Relaxed structures: GeSi2O6

In GeSi2O6, every Ge atom was replaced by C, Sn or Hf. Each began in the structure of GeSi2O6, and the atoms and the lattice relaxed within its symmetry.

CSi2O6 (C222), unstable to distortion according to a learned potential, relaxed in PBE (VASP):
{"group": "C222", "cell": {"a": 4.927, "b": 8.174, "c": 5.284}, "sites": [["C", "2b", 0, 0.5, 0], ["O", "4h", 0, 0.1927, 0.5], ["O", "8l", 0.1724, 0.4073, 0.1494], ["Si", "4k", 0.25, 0.25, 0.3221]]}

HfSi2O6 (C222), unstable to distortion according to a learned potential, relaxed in PBE (VASP):
{"group": "C222", "cell": {"a": 5.21, "b": 9.892, "c": 6.016}, "sites": [["Hf", "2b", 0, 0.5, 0], ["O", "4h", 0, 0.2231, 0.5], ["O", "8l", 0.2052, 0.3829, 0.1883], ["Si", "4k", 0.25, 0.25, 0.3441]]}

HfSi2O6 (C222), held on the lattice of GeSi2O6, relaxed in PBE (VASP):
{"group": "C222", "cell": {"a": 5.167, "b": 9.104, "c": 5.698}, "sites": [["Hf", "2b", 0, 0.5, 0], ["O", "4h", 0, 0.2528, 0.5], ["O", "8l", 0.2474, 0.1052, 0.1796], ["Si", "4k", 0.25, 0.25, 0.3386]]}
